Relaxed structures: Ni4Cu4Zn

Films of Ni4Cu4Zn with (001) faces were cut to different thicknesses. Each has the bulk's composition, and bare surfaces. Indices refer to the conventional cell of the ordered crystal (I4/mmm). The in-plane lattice was held at the bulk's, and all atoms relaxed.

The (001) surface of Ni4Cu4Zn (I4/mmm), 3.6 Å film, relaxed in r2SCAN:
18
Lattice="7.4672 0 0 0 7.4672 0 0 0 14.7826" pbc="T T F"
Zn 3.734 3.734 6.425
Cu 1.262 1.262 6.505
Cu 6.206 1.262 6.505
Cu 1.262 6.206 6.505
Cu 6.206 6.206 6.505
Ni 3.734 1.237 6.601
Ni 1.237 3.734 6.601
Ni 6.23 3.734 6.601
Ni 3.734 6.23 6.601
Ni 2.497 0 8.182
Ni 4.971 0 8.182
Ni 0 2.497 8.182
Ni 0 4.971 8.182
Cu 2.472 2.472 8.278
Cu 4.995 2.472 8.278
Cu 2.472 4.995 8.278
Cu 4.995 4.995 8.278
Zn 0 0 8.358

The (001) surface of Ni4Cu4Zn (I4/mmm), 3.6 Å film, relaxed in PBEsol:
18
Lattice="7.4468 0 0 0 7.4468 0 0 0 14.7826" pbc="T T F"
Zn 3.723 3.723 6.42
Cu 1.257 1.257 6.509
Cu 6.19 1.257 6.509
Cu 1.257 6.19 6.509
Cu 6.19 6.19 6.509
Ni 3.723 1.232 6.599
Ni 1.232 3.723 6.599
Ni 6.215 3.723 6.599
Ni 3.723 6.215 6.599
Ni 2.491 0 8.184
Ni 4.955 0 8.184
Ni 0 2.491 8.184
Ni 0 4.955 8.184
Cu 2.466 2.466 8.274
Cu 4.98 2.466 8.274
Cu 2.466 4.98 8.274
Cu 4.98 4.98 8.274
Zn 0 0 8.363

The (001) surface of Ni4Cu4Zn (I4/mmm), 5.3 Å film, relaxed in r2SCAN:
27
Lattice="7.4672 0 0 0 7.4672 0 0 0 16.5652" pbc="T T F"
Zn 3.734 3.734 6.354
Cu 1.27 1.27 6.502
Cu 6.197 1.27 6.502
Cu 1.27 6.197 6.502
Cu 6.197 6.197 6.502
Ni 3.734 1.217 6.608
Ni 1.217 3.734 6.608
Ni 6.25 3.734 6.608
Ni 3.734 6.25 6.608
Zn 0 0 8.283
Ni 2.498 0 8.283
Ni 4.97 0 8.283
Ni 0 2.498 8.283
Cu 2.489 2.489 8.283
Cu 4.978 2.489 8.283
Ni 0 4.97 8.283
Cu 2.489 4.978 8.283
Cu 4.978 4.978 8.283
Ni 3.734 1.217 9.957
Ni 1.217 3.734 9.957
Ni 6.25 3.734 9.957
Ni 3.734 6.25 9.957
Cu 1.27 1.27 10.064
Cu 6.197 1.27 10.064
Cu 1.27 6.197 10.064
Cu 6.197 6.197 10.064
Zn 3.734 3.734 10.211

The (001) surface of Ni4Cu4Zn (I4/mmm), 5.3 Å film, relaxed in PBEsol:
27
Lattice="7.4468 0 0 0 7.4468 0 0 0 16.5652" pbc="T T F"
Zn 3.723 3.723 6.362
Cu 1.265 1.265 6.505
Cu 6.182 1.265 6.505
Cu 1.265 6.182 6.505
Cu 6.182 6.182 6.505
Ni 3.723 1.212 6.609
Ni 1.212 3.723 6.609
Ni 6.234 3.723 6.609
Ni 3.723 6.234 6.609
Zn 0 0 8.283
Ni 2.488 0 8.283
Ni 4.959 0 8.283
Ni 0 2.488 8.283
Cu 2.481 2.481 8.283
Cu 4.966 2.481 8.283
Ni 0 4.959 8.283
Cu 2.481 4.966 8.283
Cu 4.966 4.966 8.283
Ni 3.723 1.212 9.956
Ni 1.212 3.723 9.956
Ni 6.234 3.723 9.956
Ni 3.723 6.234 9.956
Cu 1.265 1.265 10.06
Cu 6.182 1.265 10.06
Cu 1.265 6.182 10.06
Cu 6.182 6.182 10.06
Zn 3.723 3.723 10.203

The (001) surface of Ni4Cu4Zn (I4/mmm), 7.1 Å film, relaxed in r2SCAN:
36
Lattice="7.4672 0 0 0 7.4672 0 0 0 18.3478" pbc="T T F"
Zn 3.734 3.734 6.369
Cu 1.272 1.272 6.51
Cu 6.195 1.272 6.51
Cu 1.272 6.195 6.51
Cu 6.195 6.195 6.51
Ni 3.734 1.22 6.596
Ni 1.22 3.734 6.596
Ni 6.247 3.734 6.596
Ni 3.734 6.247 6.596
Zn 0 0 8.249
Ni 2.517 0 8.268
Ni 4.95 0 8.268
Ni 0 2.517 8.268
Cu 2.484 2.484 8.284
Cu 4.984 2.484 8.284
Ni 0 4.95 8.268
Cu 2.484 4.984 8.284
Cu 4.984 4.984 8.284
Ni 3.734 1.217 10.08
Cu 1.25 1.25 10.063
Cu 6.217 1.25 10.063
Ni 1.217 3.734 10.08
Zn 3.734 3.734 10.099
Ni 6.25 3.734 10.08
Cu 1.25 6.217 10.063
Cu 6.217 6.217 10.063
Ni 3.734 6.25 10.08
Ni 2.513 0 11.751
Ni 4.954 0 11.751
Ni 0 2.513 11.751
Cu 2.462 2.462 11.838
Cu 5.005 2.462 11.838
Ni 0 4.954 11.751
Cu 2.462 5.005 11.838
Cu 5.005 5.005 11.838
Zn 0 0 11.978

The (001) surface of Ni4Cu4Zn (I4/mmm), 7.1 Å film, relaxed in PBEsol:
36
Lattice="7.4468 0 0 0 7.4468 0 0 0 18.3478" pbc="T T F"
Zn 3.723 3.723 6.374
Cu 1.267 1.267 6.516
Cu 6.18 1.267 6.516
Cu 1.267 6.18 6.516
Cu 6.18 6.18 6.516
Ni 3.723 1.215 6.602
Ni 1.215 3.723 6.602
Ni 6.232 3.723 6.602
Ni 3.723 6.232 6.602
Zn 0 0 8.255
Ni 2.508 0 8.273
Ni 4.939 0 8.273
Ni 0 2.508 8.273
Cu 2.477 2.477 8.285
Cu 4.97 2.477 8.285
Ni 0 4.939 8.273
Cu 2.477 4.97 8.285
Cu 4.97 4.97 8.285
Cu 1.247 1.247 10.062
Ni 3.723 1.216 10.074
Cu 6.2 1.247 10.062
Ni 1.216 3.723 10.074
Zn 3.723 3.723 10.092
Ni 6.231 3.723 10.074
Cu 1.247 6.2 10.062
Ni 3.723 6.231 10.074
Cu 6.2 6.2 10.062
Ni 2.509 0 11.746
Ni 4.938 0 11.746
Ni 0 2.509 11.746
Ni 0 4.938 11.746
Cu 2.457 2.457 11.831
Cu 4.99 2.457 11.831
Cu 2.457 4.99 11.831
Cu 4.99 4.99 11.831
Zn 0 0 11.973
